Computed properties of LaPdGa5 (P4/mmm)

This crystal was modelled from LaRhGa5 (P4/mmm) by replacing Rh by Pd.

Method
We optimised the atoms and lattice with plane-wave PBEsol in our DFT code, keeping the symmetry. For comparison we relaxed it with the machine-learned potential PET-OMAD-S.

Computing times, on virtual CPUs of a shared Intel Xeon server
Method | k-points | One run
PBEsol (our DFT code) | 8×8×5 | 26 s on 1 CPU
r2SCAN (our DFT code) | 8×8×5 | 46 s on 1 CPU
MS1 (VASP) | 8×8×5 | not given
HSE06 (our DFT code) | 7×7×4 | 58 s on 4 CPUs
PET-OMAD-S | n/a | under 1 s on 1 CPU
One run is the wall time to compute the 7-atom cell from scratch, at fixed geometry with those k-points, plus any analysis of its bands, orbitals and charges, which differs between methods.

The resistivity is only the part that phonons cause in a perfect, ordered crystal, by the Boltzmann equation with harmonic phonons and no thermal expansion. In tests, half of 74 compounds measured 1.1 to 2 times r2SCAN's value, or 1.2 to 2.1 times PBEsol's, in part from their defects. A quarter measured more, carbides often several times as much, and a few about a third less than was computed. The mean over directions is the inverse of the mean conductivity, and is near a polycrystal's value.

Properties
Property | PBEsol | PET-OMAD-S
Formation energy (eV/atom) | −0.539 | −0.528
Volume per atom (Å³) | 19.32 | 19.04
Resistivity from phonons at 300 K (mean over directions), in μΩ cm | 25.4 | n/a
Bulk modulus (GPa) | 82 | 79

It has no band gap in PBEsol. It has none in HSE06 either.

Stability
At 0 K, PBEsol finds no imaginary vibration in a supercell of 126 atoms, though r2SCAN in our DFT code finds an imaginary vibration in a supercell of 126 atoms, which may only come from too few k-points.

Structure
data_LaPdGa5
_symmetry_space_group_name_H-M 'P4/mmm'
_symmetry_Int_Tables_number 123
_cell_length_a 4.401
_cell_length_b 4.401
_cell_length_c 6.983
_cell_angle_alpha 90
_cell_angle_beta 90
_cell_angle_gamma 90
loop_
_atom_site_label
_atom_site_fract_x
_atom_site_fract_y
_atom_site_fract_z
Ga1 0.5 0.5 0
Ga2 0 0.5 0.306
Pd1 0 0 0.5
La1 0 0 0